Relaxed structures: TaNbN2

Films of TaNbN2 with (11-20) faces were cut to different thicknesses. Each has the bulk's composition, and bare surfaces. The in-plane lattice was held at the bulk's, and all atoms relaxed.

The (11-20) surface of TaNbN2 (P-6m2), 4.4 Å film, relaxed in PBE (VASP):
12
Lattice="5.7831 0 0 0 5.12 0 0 0 15.956" pbc="T T F"
Nb 0 2.65 6.58
Ta 2.892 2.71 6.593
N 1.448 4.165 6.632
N 4.335 4.165 6.632
N 1.462 1.688 7.978
N 4.321 1.688 7.978
Nb 0 5.1 7.978
Ta 2.892 5.106 7.978
N 1.448 4.165 9.324
N 4.335 4.165 9.324
Nb 0 2.65 9.376
Ta 2.892 2.71 9.363

The (11-20) surface of TaNbN2 (P-6m2), 5.9 Å film, relaxed in PBE (VASP):
16
Lattice="5.7831 0 0 0 5.12 0 0 0 17.434" pbc="T T F"
Nb 0 2.671 6.597
Ta 2.892 2.697 6.613
N 1.452 4.15 6.663
N 4.331 4.15 6.663
Ta 2.892 0.003 7.942
N 1.459 1.698 7.93
N 4.324 1.698 7.93
Nb 0 5.119 7.95
Nb 0 2.559 9.484
Ta 2.892 2.563 9.492
N 1.459 4.258 9.504
N 4.324 4.258 9.504
Nb 0 0.111 10.837
Ta 2.892 0.137 10.821
N 1.452 1.59 10.771
N 4.331 1.59 10.771

The (11-20) surface of TaNbN2 (P-6m2), 7.4 Å film, relaxed in PBE (VASP):
20
Lattice="5.7831 0 0 0 5.12 0 0 0 18.9121" pbc="T T F"
Nb 0 2.661 6.587
Ta 2.892 2.688 6.598
N 1.452 4.144 6.663
N 4.331 4.144 6.663
Ta 2.892 0.002 7.951
N 1.455 1.694 7.951
N 4.328 1.694 7.951
Nb 0 5.118 7.956
Nb 0 2.565 9.456
Ta 2.892 2.57 9.456
N 1.465 4.298 9.456
N 4.318 4.298 9.456
Ta 2.892 0.002 10.961
N 1.455 1.694 10.961
N 4.328 1.694 10.961
Nb 0 5.118 10.956
N 1.452 4.144 12.249
N 4.331 4.144 12.249
Nb 0 2.661 12.325
Ta 2.892 2.688 12.314

The (11-20) surface of TaNbN2 (P-6m2), 8.9 Å film, relaxed in PBE (VASP):
24
Lattice="5.7831 0 0 0 5.12 0 0 0 20.3901" pbc="T T F"
Nb 0 2.657 6.585
Ta 2.892 2.684 6.594
N 1.453 4.14 6.652
N 4.33 4.14 6.652
Nb 0 5.116 7.947
Ta 2.892 5.118 7.942
N 1.455 1.694 7.964
N 4.328 1.694 7.964
Nb 0 2.571 9.459
Ta 2.892 2.573 9.461
N 1.457 4.287 9.463
N 4.327 4.287 9.463
Nb 0 0.011 10.931
Ta 2.892 0.013 10.929
N 1.457 1.727 10.927
N 4.327 1.727 10.927
Nb 0 2.556 12.443
Ta 2.892 2.558 12.448
N 1.455 4.254 12.426
N 4.328 4.254 12.426
N 1.453 1.58 13.738
N 4.33 1.58 13.738
Nb 0 0.097 13.805
Ta 2.892 0.124 13.796
